Relaxed structures: SeS

The amount of Sb in SeS was varied, by putting it in place of one S atom (next to 1 S and 1 Se) in cells of 24 and 12 atoms. In each cell the atoms and the lattice relaxed.

SeS (P2), relaxed in PBE+D3(BJ) (VASP):
{"group": "P2", "cell": {"a": 4.766, "b": 4.132, "c": 7.353, "beta": 90.17}, "sites": [["S", "1b", 0, 0.7102, 0.5], ["S", "2e", 0.3453, 0.8953, 0.0987], ["Se", "1a", 0, 0.2393, 0], ["Se", "2e", 0.3266, 0.38, 0.6181]]}

Sb substituting for S (next to 1 S and 1 Se) in SeS (P2), 8.33% Sb, spin-polarized, relaxed in PBE+D3(BJ) (VASP):
24
Lattice="-6.2484 3.5883 -4.8552 -6.2057 3.7216 4.8977 3.9842 6.9871 -4.7543" pbc="T T T"
S -4.747 7.825 -6.338
Se -0.562 7.967 -6.317
Se -4.73 6.199 -4.797
S -0.524 6.303 -4.756
S -6.71 10.094 -4.78
Se -2.82 9.714 -4.728
Se -1.133 3.577 -3.24
Se 0.87 7.051 -3.172
Se -7.316 7.259 -3.235
Se -5.282 10.804 -3.163
S -5.564 3.494 -3.13
S -3.394 7.073 -3.136
Sb -9.233 10.698 -3.122
S -6.81 4.242 -1.676
S -4.581 7.881 -1.664
Se -8.796 8.196 -1.572
Se -2.647 4.48 -1.529
Se -0.585 8.102 -1.522
Se -4.815 6.275 -0.055
S -2.49 2.906 0.067
S -8.764 6.571 0.144
Se -2.786 9.493 0.341
S -5.501 3.773 1.662
S -6.722 4.533 3.054

Sb substituting for S (next to 1 S and 1 Se) in SeS (P2), 16.7% Sb, relaxed in PBE+D3(BJ) (VASP):
12
Lattice="1.9764 3.4513 -4.8314 2.0381 3.6776 5.0293 4.0936 -7.1751 -0.1453" pbc="T T T"
Se 5.062 -0.106 -3.315
S 2.767 3.458 -3.151
S 5.69 -2.962 -1.788
Se 3.635 0.887 -1.54
Se 5.532 -4.572 -0.181
S 3.652 -0.73 0.051
S 5.656 2.847 0.23
Se 3.479 6.146 0.27
Se 5.002 0.045 1.654
Sb 3.176 3.572 1.798
Se 3.537 1.155 3.231
S 5.474 -2.888 3.254
